Relaxed structures from a DFT study of Sn on Ge's site in GeSi (F-43m)

They can include metastable forms and reference structures, such as a clean host or a free molecule. Learned potentials proposed many of the starting structures, and made any amorphous part.

A periodic cell (Ge26Si27Sn), relaxed in r2SCAN:
54
Lattice="-8.3202 0 8.3202 0 8.3202 8.3202 -8.3202 8.3202 0" pbc="T T T"
Ge -5.532 5.531 0.005
Ge -8.313 5.53 2.788
Ge -2.772 5.543 2.773
Ge -11.109 8.319 2.792
Ge -5.53 8.314 2.791
Ge -8.317 11.11 2.793
Si -4.159 4.162 4.16
Si -6.934 6.938 4.164
Si -9.704 9.71 4.162
Ge -5.546 5.542 5.547
Ge -0.005 5.531 5.533
Ge -8.32 8.319 5.55
Ge -2.79 8.315 5.53
Ge -11.094 11.09 5.548
Si -6.935 4.163 6.935
Si -9.707 6.935 6.933
Si -4.161 6.938 6.935
Si -12.48 9.709 6.936
Si -6.931 9.713 6.933
Si -9.705 12.481 6.935
Sn -8.322 0.012 8.319
Ge -8.319 5.546 8.321
Ge -2.787 5.53 8.317
Ge -11.091 8.318 8.319
Ge -5.547 8.319 8.32
Ge -13.848 11.11 8.323
Ge -8.321 11.088 8.321
Ge -2.791 11.11 8.318
Si -9.704 4.162 9.706
Si -12.477 6.939 9.707
Si -6.931 6.936 9.707
Si -9.709 9.711 9.71
Si -4.159 9.71 9.706
Si -12.479 12.487 9.706
Si -6.934 12.481 9.706
Si -15.177 9.781 9.784
Si -9.772 15.187 9.776
Ge -8.319 8.318 11.091
Ge -11.094 11.094 11.095
Ge -5.546 11.09 11.094
Ge -13.867 13.864 11.094
Si -9.706 6.939 12.479
Si -12.479 9.71 12.48
Si -6.935 9.708 12.48
Si -15.255 12.486 12.482
Si -9.705 12.487 12.48
Si -12.48 15.257 12.48
Ge -8.321 11.11 13.848
Ge -13.865 11.093 13.866
Ge -11.094 13.864 13.868
Ge -13.85 16.637 13.851
Si -9.782 9.784 15.176
Si -15.188 15.188 15.189
Si -12.481 12.486 15.256

A periodic cell (Ge63Si64Sn), relaxed in r2SCAN:
128
Lattice="-11.0936 0 11.0936 0 11.0936 11.0936 -11.0936 11.0936 0" pbc="T T T"
Sn -0.001 0.001 0.001
Ge -2.794 2.795 0
Ge -8.299 8.3 0.002
Ge -2.794 0.002 2.795
Ge -5.547 2.775 2.774
Ge 0 2.796 2.794
Ge -2.773 5.547 2.773
Ge -8.322 5.55 2.772
Ge -11.092 8.299 2.796
Ge -5.549 8.323 2.773
Ge -8.298 11.093 2.796
Si -4.16 4.161 4.16
Si -6.932 6.933 4.16
Si -9.71 9.712 4.164
Si -12.477 12.479 4.162
Ge -8.322 2.774 5.548
Ge -2.773 2.774 5.547
Ge -11.097 5.549 5.547
Ge -5.547 5.547 5.547
Ge -8.32 8.322 5.545
Ge -2.773 8.323 5.549
Ge -5.547 11.096 5.547
Ge -13.865 8.322 5.552
Ge -11.095 11.096 5.553
Ge -8.322 13.865 5.551
Si -6.933 4.16 6.934
Si -9.705 6.933 6.931
Si -4.16 6.933 6.933
Si -12.478 9.709 6.939
Si -6.933 9.706 6.932
Si -15.257 12.482 6.931
Si -9.708 12.48 6.939
Si -12.48 15.257 6.931
Ge -8.299 0.001 8.299
Ge -11.093 2.797 8.299
Ge -5.548 2.774 8.322
Ge -8.32 5.547 8.32
Ge -2.772 5.549 8.321
Ge -13.865 5.553 8.323
Ge -16.636 8.322 8.323
Ge -11.09 8.319 8.32
Ge -5.545 8.322 8.32
Ge -0.002 8.3 8.3
Ge -13.869 11.098 8.318
Ge -8.32 11.091 8.32
Ge -2.796 11.094 8.299
Ge -11.098 13.869 8.319
Ge -5.551 13.865 8.323
Ge -8.321 16.636 8.322
Si -9.708 4.163 9.709
Si -12.478 6.938 9.709
Si -6.931 6.933 9.705
Si -15.248 9.708 9.709
Si -9.707 9.706 9.707
Si -4.164 9.71 9.709
Si -18.026 12.479 9.71
Si -12.48 12.48 9.707
Si -6.938 12.479 9.708
Si -9.707 15.249 9.707
Si -15.255 15.257 9.707
Si -12.476 18.024 9.711
Ge -8.299 2.796 11.094
Ge -16.64 5.548 11.09
Ge -11.094 5.55 11.094
Ge -13.868 8.319 11.098
Ge -8.319 8.319 11.091
Ge -2.795 8.3 11.092
Ge -16.634 11.096 11.092
Ge -11.094 11.094 11.094
Ge -5.551 11.096 11.094
Ge -13.868 13.869 11.09
Ge -8.319 13.869 11.098
Ge -16.641 16.642 11.098
Ge -11.094 16.633 11.094
Si -12.479 4.163 12.479
Si -15.256 6.933 12.482
Si -9.709 6.938 12.478
Si -18.023 9.712 12.476
Si -12.48 9.706 12.48
Si -6.938 9.709 12.478
Si -15.248 12.479 12.48
Si -9.706 12.48 12.481
Si -4.162 12.48 12.479
Si -12.48 15.248 12.48
Si -18.018 15.263 12.483
Si -6.932 15.257 12.481
Si -15.261 18.019 12.483
Si -9.711 18.024 12.476
Si -20.726 12.554 12.555
Si -12.554 20.725 12.556
Ge -8.323 5.553 13.866
Ge -11.097 8.319 13.869
Ge -5.552 8.322 13.864
Ge -13.868 11.09 13.868
Ge -8.318 11.098 13.869
Ge -16.636 13.865 13.865
Ge -11.09 13.869 13.868
Ge -13.866 16.636 13.866
Si -9.708 9.709 15.249
Si -12.479 12.479 15.248
Si -12.482 6.933 15.256
Si -15.255 9.706 15.255
Si -18.017 12.482 15.263
Si -6.931 12.482 15.257
Si -20.798 15.262 15.262
Si -15.253 15.253 15.253
Si -9.706 15.257 15.255
Si -18.027 18.027 15.254
Si -12.483 18.019 15.262
Si -15.261 20.797 15.261
Ge -8.323 8.322 16.636
Ge -11.094 11.095 16.635
Ge -13.865 13.866 16.636
Ge -22.183 16.642 16.64
Ge -16.641 16.64 16.641
Ge -16.64 22.182 16.64
Si -12.477 9.712 18.025
Si -15.263 12.482 18.018
Si -9.71 12.478 18.025
Si -18.027 15.252 18.028
Si -12.483 15.263 18.018
Si -20.798 18.019 18.02
Si -15.254 18.028 18.027
Si -18.019 20.797 18.018
Si -12.554 12.554 20.726
Si -20.727 20.727 20.727
Si -15.262 15.263 20.798
Si -18.019 18.019 20.799

A periodic cell (Ge26Si27Sn), relaxed in HSE06:
54
Lattice="-8.3202 0 8.3202 0 8.3202 8.3202 -8.3202 8.3202 0" pbc="T T T"
Ge -5.532 5.531 0.005
Ge -8.313 5.53 2.788
Ge -2.772 5.543 2.773
Ge -11.109 8.319 2.792
Ge -5.53 8.314 2.791
Ge -8.317 11.11 2.793
Si -4.159 4.162 4.16
Si -6.934 6.938 4.164
Si -9.704 9.71 4.162
Ge -5.546 5.542 5.547
Ge -0.005 5.531 5.533
Ge -8.32 8.319 5.55
Ge -2.79 8.315 5.53
Ge -11.094 11.09 5.548
Si -6.935 4.163 6.935
Si -9.707 6.935 6.933
Si -4.161 6.938 6.935
Si -12.48 9.709 6.936
Si -6.931 9.713 6.933
Si -9.705 12.481 6.935
Sn -8.322 0.012 8.319
Ge -8.319 5.546 8.321
Ge -2.787 5.53 8.317
Ge -11.091 8.318 8.319
Ge -5.547 8.319 8.32
Ge -13.848 11.11 8.323
Ge -8.321 11.088 8.321
Ge -2.791 11.11 8.318
Si -9.704 4.162 9.706
Si -12.477 6.939 9.707
Si -6.931 6.936 9.707
Si -9.709 9.711 9.71
Si -4.159 9.71 9.706
Si -12.479 12.487 9.706
Si -6.934 12.481 9.706
Si -15.177 9.781 9.784
Si -9.772 15.187 9.776
Ge -8.319 8.318 11.091
Ge -11.094 11.094 11.095
Ge -5.546 11.09 11.094
Ge -13.867 13.864 11.094
Si -9.706 6.939 12.479
Si -12.479 9.71 12.48
Si -6.935 9.708 12.48
Si -15.255 12.486 12.482
Si -9.705 12.487 12.48
Si -12.48 15.257 12.48
Ge -8.321 11.11 13.848
Ge -13.865 11.093 13.866
Ge -11.094 13.864 13.868
Ge -13.85 16.637 13.851
Si -9.782 9.784 15.176
Si -15.188 15.188 15.189
Si -12.481 12.486 15.256

A periodic cell (Ge26Si27Sn), relaxed in DD-RSH-CAM:
54
Lattice="-8.3202 0 8.3202 0 8.3202 8.3202 -8.3202 8.3202 0" pbc="T T T"
Ge -5.532 5.531 0.005
Ge -8.313 5.53 2.788
Ge -2.772 5.543 2.773
Ge -11.109 8.319 2.792
Ge -5.53 8.314 2.791
Ge -8.317 11.11 2.793
Si -4.159 4.162 4.16
Si -6.934 6.938 4.164
Si -9.704 9.71 4.162
Ge -5.546 5.542 5.547
Ge -0.005 5.531 5.533
Ge -8.32 8.319 5.55
Ge -2.79 8.315 5.53
Ge -11.094 11.09 5.548
Si -6.935 4.163 6.935
Si -9.707 6.935 6.933
Si -4.161 6.938 6.935
Si -12.48 9.709 6.936
Si -6.931 9.713 6.933
Si -9.705 12.481 6.935
Sn -8.322 0.012 8.319
Ge -8.319 5.546 8.321
Ge -2.787 5.53 8.317
Ge -11.091 8.318 8.319
Ge -5.547 8.319 8.32
Ge -13.848 11.11 8.323
Ge -8.321 11.088 8.321
Ge -2.791 11.11 8.318
Si -9.704 4.162 9.706
Si -12.477 6.939 9.707
Si -6.931 6.936 9.707
Si -9.709 9.711 9.71
Si -4.159 9.71 9.706
Si -12.479 12.487 9.706
Si -6.934 12.481 9.706
Si -15.177 9.781 9.784
Si -9.772 15.187 9.776
Ge -8.319 8.318 11.091
Ge -11.094 11.094 11.095
Ge -5.546 11.09 11.094
Ge -13.867 13.864 11.094
Si -9.706 6.939 12.479
Si -12.479 9.71 12.48
Si -6.935 9.708 12.48
Si -15.255 12.486 12.482
Si -9.705 12.487 12.48
Si -12.48 15.257 12.48
Ge -8.321 11.11 13.848
Ge -13.865 11.093 13.866
Ge -11.094 13.864 13.868
Ge -13.85 16.637 13.851
Si -9.782 9.784 15.176
Si -15.188 15.188 15.189
Si -12.481 12.486 15.256
